Relaxed structures: Pd6AuIn8

Films of Pd6AuIn8 were cut with (0001), (11-20) or (10-11) faces. Each has the bulk's composition, and bare surfaces. Indices refer to the conventional cell of the ordered crystal (R-3). On the hexagonal axes of the simpler crystal in which In and Au aren't told apart, (0001) is of the type {0001} and (11-20) is of the type {10-10}. The in-plane lattice was held at the bulk's, and all atoms relaxed.

Pd6AuIn8 (R-3), relaxed in PBEsol:
{"group": "R-3", "cell": {"a": 7.834, "c": 16.45}, "sites": [["Au", "3a", 0, 0, 0], ["In", "6c", 0, 0, 0.333], ["In", "18f", 0.0053, 0.3187, 0.116], ["Pd", "18f", 0.0018, 0.3415, 0.9485]]}

The (0001) surface of Pd6AuIn8 (R-3), 11.0 Å film, relaxed in r2SCAN:
30
Lattice="7.885 0 0 -3.9425 6.8286 0 0 0 22.3003" pbc="T T F"
In -1.213 2.469 6.548
In 2.41 4.544 6.548
In -1.198 6.644 6.548
Pd 5.302 0.063 7.503
Pd 1.345 2.205 7.503
Pd 5.18 4.561 7.503
In 0 0 8.332
In 3.942 2.276 8.322
Au 0 4.552 8.523
Pd 2.577 0.103 9.343
Pd 6.507 2.18 9.343
Pd 2.744 4.545 9.343
In 1.216 2.39 10.251
In -2.481 4.58 10.251
In 1.265 6.687 10.251
In 2.678 0.141 12.049
In 6.424 2.248 12.049
In 2.726 4.439 12.049
Pd 1.199 2.283 12.957
Pd -2.565 4.649 12.957
Pd 1.366 6.725 12.957
Au 3.942 2.276 13.777
In 0 0 13.968
In 0 4.552 13.978
Pd -1.237 2.268 14.798
Pd 2.597 4.623 14.798
Pd -1.36 6.766 14.798
In 5.14 0.184 15.752
In 1.532 2.285 15.752
In 5.155 4.359 15.752

The (0001) surface of Pd6AuIn8 (R-3), 11.0 Å film, relaxed in PBEsol:
30
Lattice="7.834 0 0 -3.917 6.7845 0 0 0 22.3003" pbc="T T F"
In -1.211 2.44 6.57
In 2.409 4.515 6.57
In -1.198 6.613 6.57
Pd 5.265 0.059 7.529
Pd 1.335 2.195 7.529
Pd 5.151 4.531 7.529
In 0 0 8.361
In 3.917 2.261 8.353
Au 0 4.523 8.512
Pd 2.565 0.097 9.343
Pd 6.468 2.173 9.343
Pd 2.718 4.515 9.343
In 1.204 2.378 10.263
In -2.46 4.552 10.263
In 1.255 6.639 10.263
In 2.662 0.146 12.038
In 6.377 2.232 12.038
In 2.713 4.406 12.038
Pd 1.199 2.27 12.957
Pd -2.551 4.612 12.957
Pd 1.352 6.688 12.957
Au 3.917 2.261 13.789
In 0 0 13.939
In 0 4.523 13.947
Pd -1.234 2.254 14.772
Pd 2.582 4.589 14.772
Pd -1.348 6.726 14.772
In 5.115 0.171 15.73
In 1.508 2.269 15.73
In 5.128 4.344 15.73

The (11-20) surface of Pd6AuIn8 (R-3), 7.8 Å film, relaxed in r2SCAN:
30
Lattice="7.1539 -0.0003 0 -1.5365 10.5352 0 0 0 19.7988" pbc="T T F"
In 1.497 1.201 6.593
In 5.539 4.967 6.683
In 3.038 7.986 6.701
Pd 3.506 2.99 6.797
Pd 0.685 6.361 6.84
Pd 4.914 9.922 6.842
In 5.583 1.715 7.742
In -0.153 8.647 7.772
Au 3.018 5.431 7.884
Pd 0.61 0.539 9.188
In 2.717 2.365 9.286
Pd 4.966 3.972 9.314
In -0.033 5.694 9.35
Pd 1.961 7.616 9.319
In 4.094 9.333 9.424
In 4.332 6.469 10.375
In 1.305 10.109 10.449
Pd 4.997 1.295 10.484
In 0.092 2.903 10.513
Pd -0.689 8.187 10.48
Pd 2.199 4.728 10.611
Au 5.408 10.372 11.915
In 1.425 7.156 12.027
In 4.379 3.552 12.057
Pd 6.457 2.278 13.002
Pd 3.512 5.88 12.957
Pd 0.587 9.442 12.959
In 4.423 0.301 13.116
In 5.388 7.816 13.098
In 1.312 4.067 13.205

The (11-20) surface of Pd6AuIn8 (R-3), 7.8 Å film, relaxed in PBEsol:
30
Lattice="7.108 0 0 -1.5262 10.4674 0 0 0 19.7988" pbc="T T F"
In 1.498 1.197 6.603
In 5.488 4.967 6.717
In 3.038 7.916 6.732
Pd 3.49 2.986 6.803
Pd 0.688 6.32 6.861
Pd 4.884 9.862 6.856
In 5.555 1.714 7.75
In -0.151 8.594 7.787
Au 2.97 5.371 7.927
Pd 0.599 0.533 9.182
In 2.693 2.354 9.277
Pd 4.929 3.941 9.324
Pd 1.942 7.562 9.32
In -0.032 5.649 9.358
In 4.065 9.272 9.43
In 4.307 6.429 10.368
In 1.297 10.052 10.441
Pd 4.97 1.293 10.475
In 0.098 2.88 10.522
Pd -0.677 8.139 10.479
Pd 2.192 4.7 10.617
Au 5.403 10.33 11.871
In 4.343 3.519 12.049
In 1.416 7.107 12.012
Pd 3.489 5.839 12.943
Pd 0.576 9.381 12.938
Pd 6.409 2.248 12.996
In 4.411 0.267 13.082
In 5.334 7.785 13.067
In 1.293 4.037 13.196

The (10-11) surface of Pd6AuIn8 (R-3), 12.5 Å film, relaxed in r2SCAN:
30
Lattice="7.1539 0.0002 0 -2.8087 6.5794 0 0 0 24.659" pbc="T T F"
In -1.348 4.511 6.698
Pd 0.982 5.762 6.918
In 5.991 0.746 6.963
Pd 0.587 2.678 7.509
In 2.867 4.175 7.8
In 2.665 1.132 8.342
Pd 5 2.825 8.748
Au 0.024 4.69 9.326
Pd 2.185 6.499 9.483
In 0.053 1.649 9.982
In 4.335 5.088 10.404
Pd 2.117 0.218 11.023
In 4.247 1.907 11.211
Pd -0.825 3.645 11.758
In 1.496 5.28 11.889
In 1.314 2.314 12.77
Pd 3.634 3.949 12.901
In -1.438 5.687 13.448
Pd 3.501 0.796 13.636
In 5.628 2.506 14.255
In 2.756 5.945 14.677
Pd 0.624 1.095 15.176
Au 2.785 2.904 15.333
Pd 4.963 4.769 15.911
In 0.144 6.462 16.317
In -0.058 3.419 16.859
Pd 2.222 4.916 17.15
In 6.78 0.269 17.696
Pd 1.828 1.832 17.741
In 4.157 3.083 17.961

The (10-11) surface of Pd6AuIn8 (R-3), 12.5 Å film, relaxed in PBEsol:
30
Lattice="7.108 0 0 -2.7909 6.5371 0 0 0 24.659" pbc="T T F"
In -1.386 4.538 6.765
In 6.007 0.671 7.008
Pd 0.976 5.7 6.963
Pd 0.555 2.673 7.538
In 2.833 4.112 7.865
In 2.62 1.101 8.362
Pd 4.976 2.761 8.736
Au 0.008 4.651 9.351
Pd 2.16 6.443 9.491
In 0.052 1.64 10.012
In 4.316 5.05 10.4
Pd 2.106 0.21 11.04
In 4.217 1.894 11.202
Pd -0.827 3.623 11.773
In 1.486 5.241 11.884
In 1.304 2.305 12.775
Pd 3.618 3.922 12.886
In -1.426 5.651 13.457
Pd 3.476 0.798 13.619
In 5.583 2.496 14.259
In 2.739 5.905 14.647
Pd 0.631 1.102 15.168
Au 2.783 2.894 15.308
Pd 4.923 4.784 15.923
In 0.171 6.444 16.297
In -0.042 3.433 16.794
Pd 2.236 4.873 17.121
In 6.683 0.337 17.651
Pd 1.815 1.845 17.696
In 4.177 3.007 17.894
